Trigonal InGaSe2Te from first principles

This crystal was modelled from SbGaSe2Te (P3m1; itself made from Sb2Se2Te by substitution) by replacing Sb by In.

Method
We optimised the atoms and lattice with plane-wave r2SCAN+D3(BJ) in VASP, keeping the symmetry. We then ran PBEsol+D3(BJ) (GPAW) on the result. For comparison we relaxed it with rev-vdW-DF2 (VASP).

Computing times, on virtual CPUs of a shared Intel Xeon server
Method | k-points | One run
r2SCAN+D3(BJ) (VASP) | 9×9×1 | not given
r2SCAN+D3(BJ) (GPAW) | 9×9×1 | 10 min on 8 CPUs
rev-vdW-DF2 (VASP) | 9×9×1 | not given
PBEsol+D3(BJ) (GPAW) | 9×9×1 | 4.9 min on 2 CPUs
r2SCAN (GPAW) | 9×9×1 | 4.5 min on 6 CPUs
One run is the wall time to compute the 15-atom cell from scratch, at fixed geometry with those k-points, plus any analysis of its bands, orbitals and charges, which differs between methods.

A machine-learned potential finds that this structure, once disturbed, distorts and gains at least 52 meV per atom. The density of states is a broadened average over interpolated bands, and can be 20% or more from the value at the Fermi level itself.

Properties
Formation energy (eV/atom): r2SCAN+D3(BJ) gives −0.454, rev-vdW-DF2 gives −0.339
Volume per atom (Å³): r2SCAN+D3(BJ) gives 25.41, rev-vdW-DF2 gives 25.55
Density of states within 0.4 eV of E_F (states/eV per atom): r2SCAN+D3(BJ) gives 0.26, rev-vdW-DF2 gives 0.35, PBEsol+D3(BJ) gives 0.33

It has no band gap in r2SCAN+D3(BJ), and the states at the Fermi level are mainly Te p and Se p.

Structure
The crystal is trigonal, P3m1 (No. 156), with a = 3.915 Å, c = 28.720 Å. Its sites are Ga 1c (2/3, 1/3, 0.9391), 1c (2/3, 1/3, 0.7415), 1b (1/3, 2/3, 0.0591); Se 1a (0, 0, 0.0000), 1a (0, 0, 0.2224), 1c (2/3, 1/3, 0.3352), 1c (2/3, 1/3, 0.5686), 1b (1/3, 2/3, 0.6806), 1b (1/3, 2/3, 0.8987); In 1a (0, 0, 0.6166), 1a (0, 0, 0.3980), 1b (1/3, 2/3, 0.2695); Te 1a (0, 0, 0.7904), 1c (2/3, 1/3, 0.1099), 1b (1/3, 2/3, 0.4577).